Crystal record: MnFe2Co3 (P2/m)

This crystal was built from MnFe2Ni3 (P2/m; itself made from NiFe by substitution) by replacing Ni by Co.

How was it computed?
The geometry is from PBEsol (our DFT code, 420 eV cutoff) under symmetry constraints. Single-point runs followed with TASK (VASP). Values from the machine-learned potential PET-OMat-S follow a separate relaxation.

Computing times, on virtual CPUs of a shared Intel Xeon server
Method | k-points | One run
PBEsol (our DFT code) | 9×15×6 | 4.5 min on 1 CPU
TASK (VASP) | 9×15×6 | not given
PET-OMat-S | n/a | under 1 s on 1 CPU
PBEsol+DMFT (w2dynamics) | 14×8×6 | not given
One run is the wall time to compute the 6-atom cell from scratch, at fixed geometry with those k-points, plus any analysis of its bands, orbitals and charges, which differs between methods. DMFT's k-points and times are for primitive cells, which can have fewer atoms, and one run covers its bands and all the iterations of its loop.

The formation energy's elemental references include antiferromagnetic fcc Mn. TASK is a meta-GGA for band gaps, whose exchange depends strongly on the kinetic energy density, with LDA correlation. Bulk MnFe2Co3 was computed with parallel spins. At its relaxed geometry under PBEsol, the lower of two antiparallel starts ends within 15 meV per magnetic atom, so the true order is left open.

What does the calculation predict?
Method | Formation energy (eV/atom) | Spin moment per atom (μB) | Volume per atom (Å³) | Bulk modulus (GPa)
PBEsol | 0.044 | 0.75 | 10.14 | 255
PET-OMat-S | 0.049 | n/a | 10.39 | 174
TASK | n/a | 2.32 | n/a | n/a

It has no band gap in PBEsol, and the states at the Fermi level are mainly Co d and Fe d. The force field MEAM disagrees on the volume per atom, giving 11.51 Å³. The hybrid HISS in our DFT code has no result, as it relaxes the parent to another structure. The hybrid HSE06 in our DFT code has no result, as its relaxation didn't settle in 14 steps. Dynamical mean-field theory (PBEsol+DMFT in w2dynamics; U = 7.3 eV and J = 0.88 eV on Co d; U = 6.6 eV and J = 0.82 eV on Fe d; U = 6 eV and J = 0.76 eV on Mn d) describes the paramagnet at 600 K. Such results depend on U and J. The paramagnet is a metal whose quasiparticles are damped, so its mass enhancement is rough. It has a mass enhancement of 2.2 and unscreened d moments of up to 1.1 μB.

What is known of its stability?
At 0 K, PBEsol finds no imaginary vibration at the zone centre. In PBEsol it is unstable against its elements.

Where are the atoms?
The crystal is monoclinic, P2/m (No. 10), with a = 4.212 Å, b = 2.426 Å, c = 5.954 Å, β = 90.2°. Its sites are Mn 1c (0, 0, 1/2); Fe 2m (0.667, 0, 0.168); Co 2n (0.165, 1/2, 0.169), 1h (1/2, 1/2, 1/2).